Crystal record: NaB6C (Amm2)

This crystal was built from LiB6C (Amm2) by replacing Li by Na.

Method
The geometry is from PBEsol (VASP, 520 eV cutoff) under symmetry constraints. Single-point runs followed with G0W0@r2SCAN (VASP). Values from the machine-learned potential PET-MAD-S 1.6 and r2SCAN (GPAW) follow a separate relaxation.

Computing times, on virtual CPUs of a shared Intel Xeon server
Method | k-points | One run
PBEsol (VASP) | 5×5×5 | not given
r2SCAN (GPAW) | 5×5×5 | 3.8 min on 2 CPUs
HSE06 (Quantum ESPRESSO) | 3×3×3 | not given
HSE12s (VASP) | 3×3×3 | not given
G0W0@r2SCAN (VASP) | 3×3×3 | not given
evGW0@r2SCAN (VASP) | 3×3×3 | not given
PET-MAD-S 1.6 | n/a | under 1 s on 1 CPU
One run is the wall time to compute the 16-atom cell from scratch, at fixed geometry with those k-points, plus any analysis of its bands, orbitals and charges, which differs between methods. Semilocal runs correct the energies, forces and stresses of HSE12s (VASP) for a coarse k-mesh, and a single run's time leaves them out.

The G0W0@r2SCAN gap is rough, as its basis and k-mesh aren't fully converged. The formation energy's elemental references include diamond-cubic C.

Structure
The crystal is orthorhombic, Amm2 (No. 38), with a = 4.743 Å, b = 9.471 Å, c = 5.690 Å. Its sites are Na 4d (0, 0.217, 0.000); B 4c (0.319, 0, 0.060), 4c (0.317, 0, 0.577), 4e (1/2, 0.166, 0.158), 4e (1/2, 0.165, 0.484), 8f (0.197, 0.091, 0.319); C 4c (0.145, 0, 0.816).

Properties
Band gap (eV): PBEsol gives 1.49, G0W0@r2SCAN gives 2.78, r2SCAN gives 1.69
Formation energy (eV/atom): PBEsol gives −0.064, PET-MAD-S 1.6 gives −0.150
Volume per atom (Å³): PBEsol gives 7.99, PET-MAD-S 1.6 gives 7.98, r2SCAN gives 8.02
Mean static permittivity: PBEsol gives 7.7
Bulk modulus (GPa): PBEsol gives 191, PET-MAD-S 1.6 gives 187, r2SCAN gives 192
Harmonic-mean electron mass (m_e): PBEsol gives 0.354
Harmonic-mean hole mass (m_e): PBEsol gives 0.55
Mean electronic permittivity: PBEsol gives 7.11

In PBEsol the gap is indirect; the valence edge is mainly B p; the conduction edge is mainly C p and B p. The self-consistent evGW0@r2SCAN in the program VASP gives a band gap of 2.86 eV.

Stability
At 0 K, PBEsol finds no imaginary vibration at the zone centre.